FeMoCo3Pt3 (Pmm2)

This crystal was built from Fe2Co3Cu3 (P-4m2; itself made from Ni3Fe by substitution) by replacing Cu by Pt, then making a 2 + 2 superlattice of Fe and Mo (001) planes.

How was it computed?
PBE: plane-wave DFT (VASP), gave the structure
SevenNet-l3i5: machine-learned potential, relaxed for itself

Computing times, on virtual CPUs of a shared server
Method | k-points | One run
PBE (VASP) | 8×8×2 | 6.8 min on 16 CPUs
SevenNet-l3i5 | n/a | 1.7 s on 1 CPU
One run is the wall time to compute the 16-atom cell from scratch, at fixed geometry with those k-points, plus any analysis of its bands, orbitals and charges, which differs between methods.

The density of states is a broadened average over interpolated bands, and can be 20% or more from the value at the Fermi level itself. The spins were started parallel, and another order may lie lower.

What does the calculation predict?
Property | Method and value
Formation energy (eV/atom) | PBE gives −0.123, SevenNet-l3i5 gives −0.146
Spin moment per atom (μB) | PBE gives 0.86
Volume per atom (Å³) | PBE gives 13.42, SevenNet-l3i5 gives 13.27
Density of states within 0.4 eV of E_F (states/eV per atom) | PBE gives 0.96

It has no band gap in PBE.

What is known of its stability?
At 0 K, SevenNet-l3i5 finds it unstable, with imaginary vibration at the zone centre (down to 60i cm⁻¹).

Where are the atoms?
Orthorhombic, Pmm2 (No. 25), with a = 3.760 Å, b = 3.779 Å, c = 15.110 Å
Mo 1a (0, 0, 0.0074), 1a (0, 0, 0.7458)
Fe 1a (0, 0, 0.4942), 1a (0, 0, 0.2535)
Co 1b (0, 1/2, 0.8714), 1b (0, 1/2, 0.3704), 1d (1/2, 1/2, 0.7506), 1d (1/2, 1/2, 0.2511), 1c (1/2, 0, 0.6293), 1c (1/2, 0, 0.1277)
Pt 1d (1/2, 1/2, 0.9994), 1d (1/2, 1/2, 0.4988), 1c (1/2, 0, 0.8703), 1c (1/2, 0, 0.3697), 1b (0, 1/2, 0.6276), 1b (0, 1/2, 0.1328)